Relaxed structures: Tl2Pt2O7

In Tl2Pt2O7, one Tl atom in 8 was replaced by Ge or Cd. All runs used one cell of 44 atoms, in which the atoms and the lattice relaxed.

Tl2Pt2O7 (Fd-3m), relaxed in r2SCAN:
{"group": "Fd-3m", "origin": 2, "cell": {"a": 10.188}, "sites": [["O", "8a", 0.125, 0.125, 0.125], ["O", "48f", 0.0847, 0.375, 0.875], ["Pt", "16d", 0, 0, 0.5], ["Tl", "16c", 0, 0, 0]]}

Tl2Pt2O7 (Fd-3m), relaxed in PBEsol:
{"group": "Fd-3m", "origin": 2, "cell": {"a": 10.172}, "sites": [["O", "8a", 0.125, 0.125, 0.125], ["O", "48f", 0.0842, 0.375, 0.875], ["Pt", "16d", 0, 0, 0.5], ["Tl", "16c", 0, 0, 0]]}

Ge substituting for Tl in Tl2Pt2O7 (Fd-3m), 1 in 8, relaxed in r2SCAN:
44
Lattice="0.0369 -5.0775 -5.079 -0.0012 -5.0935 5.095 -10.1948 0.0359 0.0381" pbc="T T T"
Tl -6.288 -6.246 -3.74
O 0.012 -5.084 -2.935
O -2.632 -5.488 -2.661
O -7.615 -7.567 -2.48
O -7.644 -4.613 -2.493
O -5.094 -5.044 -2.081
Pt -3.864 -6.342 -1.257
Tl -1.284 -3.801 -1.276
Tl -6.291 -8.829 -1.161
Tl -8.888 -6.309 -1.221
Pt -6.371 -3.765 -1.228
O -2.637 -7.753 -0.405
O -7.618 -2.472 -0.37
O 0.011 -8.019 0.002
O -5.091 -7.17 0.045
O -2.97 -5.086 0.003
O 0.011 -5.086 0
O -7.226 -5.039 0.05
O -5.106 -2.917 0.045
O -7.997 -10.116 0.066
O -2.048 -10.108 0.07
O -10.164 -2.088 0.057
O -4.722 -9.925 0.25
O -2.539 -2.551 0.378
O -7.644 -7.581 0.475
Ge -3.339 -9.108 1.028
Pt -8.91 -8.854 1.328
Tl -1.276 -6.356 1.293
Pt -6.371 -6.317 1.325
Tl -8.875 -3.777 1.306
Pt -3.821 -3.806 1.282
Pt -1.273 -1.293 1.271
O -2.711 -7.935 2.236
O -5.106 -5.044 2.172
O -2.538 -4.71 2.536
O -0.43 -2.567 2.519
O -9.785 -7.582 2.601
O -5.537 -7.617 2.566
O -7.618 -5.458 2.616
O -4.716 -2.535 2.553
O -10.16 -5.029 2.999
Tl -3.905 -6.46 3.723
Pt -1.27 -3.818 3.792
Pt -8.899 -6.309 3.874

Ge substituting for Tl in Tl2Pt2O7 (Fd-3m), 1 in 8, relaxed in PBEsol:
44
Lattice="0.0194 -5.0667 -5.0741 -0.006 -5.0782 5.0856 -10.1637 0.0134 0.0255" pbc="T T T"
O -7.999 -5.042 -5.04
Tl -6.288 -6.258 -3.752
O -0.002 -5.071 -2.94
O -2.616 -5.47 -2.614
O -7.608 -7.577 -2.496
O -7.626 -4.628 -2.504
O -5.505 -2.548 -2.535
O -5.072 -5.04 -2.098
Pt -3.85 -6.333 -1.261
Tl -1.304 -3.803 -1.289
Tl -3.882 -1.358 -1.345
Tl -6.308 -8.846 -1.19
Tl -8.875 -6.319 -1.235
Pt -6.352 -3.783 -1.241
O -2.627 -7.709 -0.415
O -7.607 -2.5 -0.387
O -0.001 -8.007 -0.001
O -7.198 -5.06 0.033
O -2.968 -5.08 0.004
O 0.001 -5.073 -0.004
O -5.095 -2.935 0.033
O -10.159 -2.096 0.031
O -2.1 -10.072 0.072
O -5.048 -7.194 0.059
O -4.77 -9.924 0.207
O -2.547 -2.54 0.391
O -7.622 -7.593 0.461
Ge -3.446 -8.965 0.986
Pt -8.897 -8.858 1.308
Pt -6.347 -6.335 1.312
Tl -1.265 -6.331 1.303
Tl -8.861 -3.784 1.28
Pt -3.815 -3.806 1.279
Pt -1.287 -1.275 1.275
O -2.716 -7.865 2.241
O -5.09 -5.058 2.157
O -2.539 -4.693 2.539
O -0.434 -2.558 2.513
O -4.693 -2.538 2.549
O -9.762 -7.588 2.58
O -7.607 -5.478 2.587
O -10.141 -5.04 2.985
Pt -1.273 -3.81 3.793
Pt -8.887 -6.32 3.851

Cd substituting for Tl in Tl2Pt2O7 (Fd-3m), 1 in 8, relaxed in r2SCAN:
{"group": "P2/m", "cell": {"a": 7.191, "b": 7.203, "c": 10.178, "beta": 90.14}, "sites": [["Cd", "1d", 0.5, 0, 0], ["O", "2m", 0.2479, 0, 0.1663], ["O", "2m", 0.2504, 0, 0.5848], ["O", "2m", 0.2513, 0, 0.8774], ["O", "2n", 0.2485, 0.5, 0.6259], ["O", "2n", 0.2497, 0.5, 0.9159], ["O", "2n", 0.2512, 0.5, 0.3339], ["O", "4o", 0.04, 0.2911, 0.1252], ["O", "4o", 0.0404, 0.2084, 0.3747], ["O", "4o", 0.4593, 0.2934, 0.1265], ["O", "4o", 0.4593, 0.2095, 0.3754], ["Pt", "1b", 0, 0.5, 0], ["Pt", "1c", 0, 0, 0.5], ["Pt", "1e", 0.5, 0.5, 0], ["Pt", "1g", 0.5, 0, 0.5], ["Pt", "4o", 0.2497, 0.2498, 0.2501], ["Tl", "1a", 0, 0, 0], ["Tl", "1f", 0, 0.5, 0.5], ["Tl", "1h", 0.5, 0.5, 0.5], ["Tl", "4o", 0.252, 0.2486, 0.7522]]}

Cd substituting for Tl in Tl2Pt2O7 (Fd-3m), 1 in 8, relaxed in PBEsol:
{"group": "P2/m", "cell": {"a": 7.178, "b": 7.191, "c": 10.161, "beta": 90.16}, "sites": [["Cd", "1d", 0.5, 0, 0], ["O", "2m", 0.2483, 0, 0.1665], ["O", "2m", 0.2504, 0, 0.5846], ["O", "2m", 0.2535, 0, 0.8786], ["O", "2n", 0.2487, 0.5, 0.626], ["O", "2n", 0.2497, 0.5, 0.9162], ["O", "2n", 0.251, 0.5, 0.3335], ["O", "4o", 0.0401, 0.2913, 0.1252], ["O", "4o", 0.0405, 0.208, 0.3745], ["O", "4o", 0.4586, 0.2931, 0.1261], ["O", "4o", 0.4588, 0.209, 0.3754], ["Pt", "1b", 0, 0.5, 0], ["Pt", "1c", 0, 0, 0.5], ["Pt", "1e", 0.5, 0.5, 0], ["Pt", "1g", 0.5, 0, 0.5], ["Pt", "4o", 0.2496, 0.2498, 0.2501], ["Tl", "1a", 0, 0, 0], ["Tl", "1f", 0, 0.5, 0.5], ["Tl", "1h", 0.5, 0.5, 0.5], ["Tl", "4o", 0.2523, 0.2485, 0.7523]]}
